Relaxed structures: AgCu2Al2

One point defect at a time was put into AgCu2Al2: Cu vacancy; Al-on-Ag antisite. The perfect cell has 40 atoms. Its lattice was held, and the atoms relaxed.

AgCu2Al2 (P4/mbm), relaxed in r2SCAN:
{"group": "P4/mbm", "cell": {"a": 7.178, "c": 2.748}, "sites": [["Ag", "2a", 0, 0, 0], ["Al", "4h", 0.1728, 0.3272, 0.5], ["Cu", "4g", 0.1232, 0.6232, 0]]}

AgCu2Al2 (P4/mbm), relaxed in PBEsol:
{"group": "P4/mbm", "cell": {"a": 7.136, "c": 2.75}, "sites": [["Ag", "2a", 0, 0, 0], ["Al", "4h", 0.1736, 0.3264, 0.5], ["Cu", "4g", 0.1229, 0.6229, 0]]}

AgCu2Al2 (P4/mbm), relaxed in r2SCAN+D4:
{"group": "P4/mbm", "cell": {"a": 7.147, "c": 2.737}, "sites": [["Ag", "2a", 0, 0, 0], ["Al", "4h", 0.1728, 0.3272, 0.5], ["Cu", "4g", 0.1233, 0.6233, 0]]}

A neutral Cu vacancy in AgCu2Al2 (P4/mbm), 40-atom cell, relaxed in r2SCAN:
{"group": "Imm2", "cell": {"a": 10.152, "b": 10.994, "c": 10.152}, "sites": [["Ag", "4c", 0.245, 0.5, 0.2478], ["Ag", "4c", 0.2498, 0.5, 0.7533], ["Ag", "8e", 0.2494, 0.2504, 0.7505], ["Al", "4d", 0, 0.122, 0.3325], ["Al", "4d", 0, 0.1261, 0.6733], ["Al", "4d", 0, 0.3735, 0.3121], ["Al", "4d", 0, 0.3764, 0.6679], ["Al", "8e", 0.161, 0.376, 0.0156], ["Al", "8e", 0.1747, 0.124, 0.9952], ["Cu", "2a", 0, 0, 0.1234], ["Cu", "2a", 0, 0, 0.8758], ["Cu", "2b", 0, 0.5, 0.8774], ["Cu", "4c", 0.1212, 0.5, 0.4905], ["Cu", "4c", 0.129, 0, 0.5046], ["Cu", "4d", 0, 0.2335, 0.1236], ["Cu", "4d", 0, 0.2552, 0.8762], ["Cu", "8e", 0.1247, 0.2485, 0.4977]]}

A neutral Cu vacancy in AgCu2Al2 (P4/mbm), 40-atom cell, relaxed in PBEsol:
{"group": "Imm2", "cell": {"a": 10.093, "b": 11.0, "c": 10.093}, "sites": [["Ag", "4c", 0.2471, 0.5, 0.2486], ["Ag", "4c", 0.2496, 0.5, 0.7533], ["Ag", "8e", 0.2495, 0.2506, 0.7503], ["Al", "4d", 0, 0.122, 0.3316], ["Al", "4d", 0, 0.1264, 0.6742], ["Al", "4d", 0, 0.3741, 0.3103], ["Al", "4d", 0, 0.3765, 0.6685], ["Al", "8e", 0.1618, 0.3764, 0.0165], ["Al", "8e", 0.1755, 0.124, 0.995], ["Cu", "2a", 0, 0, 0.1231], ["Cu", "2a", 0, 0, 0.8763], ["Cu", "2b", 0, 0.5, 0.8781], ["Cu", "4c", 0.1208, 0.5, 0.4903], ["Cu", "4c", 0.1283, 0, 0.5044], ["Cu", "4d", 0, 0.2331, 0.123], ["Cu", "4d", 0, 0.256, 0.8765], ["Cu", "8e", 0.1244, 0.2483, 0.4974]]}

A neutral Cu vacancy in AgCu2Al2 (P4/mbm), 40-atom cell, relaxed in r2SCAN+D4:
{"group": "Imm2", "cell": {"a": 10.107, "b": 10.948, "c": 10.107}, "sites": [["Ag", "4c", 0.2451, 0.5, 0.2478], ["Ag", "4c", 0.2498, 0.5, 0.7532], ["Ag", "8e", 0.2492, 0.2505, 0.7505], ["Al", "4d", 0, 0.122, 0.3325], ["Al", "4d", 0, 0.1261, 0.6733], ["Al", "4d", 0, 0.3737, 0.3115], ["Al", "4d", 0, 0.3764, 0.668], ["Al", "8e", 0.1608, 0.3761, 0.016], ["Al", "8e", 0.1748, 0.124, 0.9952], ["Cu", "2a", 0, 0, 0.1235], ["Cu", "2a", 0, 0, 0.8757], ["Cu", "2b", 0, 0.5, 0.8775], ["Cu", "4c", 0.1212, 0.5, 0.4904], ["Cu", "4c", 0.1291, 0, 0.5044], ["Cu", "4d", 0, 0.2333, 0.1237], ["Cu", "4d", 0, 0.2552, 0.8761], ["Cu", "8e", 0.1248, 0.2485, 0.4976]]}

A neutral Al-on-Ag antisite in AgCu2Al2 (P4/mbm), 40-atom cell, relaxed in r2SCAN:
{"group": "I4/m", "cell": {"a": 10.152, "c": 10.994}, "sites": [["Ag", "2b", 0, 0, 0.5], ["Ag", "4c", 0, 0.5, 0], ["Ag", "4d", 0, 0.5, 0.25], ["Ag", "4e", 0, 0, 0.2429], ["Al", "2a", 0, 0, 0], ["Al", "16i", 0.0767, 0.2506, 0.125], ["Al", "16i", 0.0773, 0.2516, 0.3755], ["Cu", "8h", 0.1265, 0.7537, 0], ["Cu", "8h", 0.1269, 0.7509, 0.5], ["Cu", "16i", 0.1268, 0.7506, 0.2516]]}

A neutral Al-on-Ag antisite in AgCu2Al2 (P4/mbm), 40-atom cell, relaxed in PBEsol:
{"group": "I4/m", "cell": {"a": 10.093, "c": 11.0}, "sites": [["Ag", "2b", 0, 0, 0.5], ["Ag", "4c", 0, 0.5, 0], ["Ag", "4d", 0, 0.5, 0.25], ["Ag", "4e", 0, 0, 0.2436], ["Al", "2a", 0, 0, 0], ["Al", "16i", 0.0765, 0.2549, 0.1249], ["Al", "16i", 0.0766, 0.253, 0.3754], ["Cu", "8h", 0.1268, 0.7554, 0], ["Cu", "8h", 0.1269, 0.7531, 0.5], ["Cu", "16i", 0.1269, 0.7529, 0.2503]]}

A neutral Al-on-Ag antisite in AgCu2Al2 (P4/mbm), 40-atom cell, relaxed in r2SCAN+D4:
{"group": "I4/m", "cell": {"a": 10.107, "c": 10.948}, "sites": [["Ag", "2b", 0, 0, 0.5], ["Ag", "4c", 0, 0.5, 0], ["Ag", "4d", 0, 0.5, 0.25], ["Ag", "4e", 0, 0, 0.2432], ["Al", "2a", 0, 0, 0], ["Al", "16i", 0.0766, 0.2509, 0.1251], ["Al", "16i", 0.0773, 0.2518, 0.3755], ["Cu", "8h", 0.1264, 0.754, 0], ["Cu", "8h", 0.1268, 0.751, 0.5], ["Cu", "16i", 0.1267, 0.7508, 0.2515]]}
